Crystal record: Sr2HfRuO6 (P4/mcc)

This crystal was modelled from Sr2HfRuO6 (I4/m; itself made from SrRuO3 by substitution) by rearranging the Ru and Hf atoms into a pattern of space group P4/mcc.

Structure relaxed by PBE in the program VASP. Relaxed separately: the machine-learned potential SevenNet-0.

Computing times, on virtual CPUs of a shared server
Method | k-points | One run
PBE (VASP) | 5×5×4 | 3.4 min on 8 CPUs
SevenNet-0 | n/a | under 1 s on 1 CPU
One run is the wall time to compute the 20-atom cell from scratch, at fixed geometry with those k-points, plus any analysis of its bands, orbitals and charges, which differs between methods.

A machine-learned potential finds that this structure, once disturbed, distorts and gains at least 6 meV per atom. The density of states is a broadened average over interpolated bands, and can be 20% or more from the value at the Fermi level itself. PBE often misses the gap of magnetic compounds like this one. Bulk Sr2HfRuO6 (P4/mcc order) was computed with parallel spins. At its relaxed geometry under PBE, one antiparallel start ends about 70 meV per magnetic atom higher, and no other order was tried.

The crystal is tetragonal (P4/mcc). Its primitive cell in POSCAR format:
Sr2HfRuO6
1.0
0 5.6835 0
5.6835 0 0
0 0 -8.161
O Sr Ru Hf
12 4 2 2
Direct
0.7989 0.283 0.5
0.2913 0.7906 0
0.2913 0.2011 0.5
0.7989 0.7087 0
0.2094 0.283 0
0.717 0.7906 0.5
0.717 0.2011 0
0.2094 0.7087 0.5
0.0042 0.9958 0.75
0.5042 0.4958 0.25
0.0042 0.9958 0.25
0.5042 0.4958 0.75
0.5042 0.9958 0.75
0.0042 0.4958 0.25
0.0042 0.4958 0.75
0.5042 0.9958 0.25
0.0042 0.9958 0.5
0.0042 0.9958 0
0.5042 0.4958 0
0.5042 0.4958 0.5

Formation energy (eV/atom): PBE gives −2.594, SevenNet-0 gives −2.588
Spin moment per atom (μB): PBE gives 0.20
Volume per atom (Å³): PBE gives 13.18, SevenNet-0 gives 13.28
Density of states within 0.4 eV of E_F (states/eV per atom): PBE gives 0.27

It has no band gap in PBE, and the states at the Fermi level are mainly Ru d.

At 0 K, SevenNet-0 finds it unstable, with imaginary vibration at the zone centre (down to 92i cm⁻¹). In PBE another ordering, of space group I4/m, lies 13 meV/atom lower.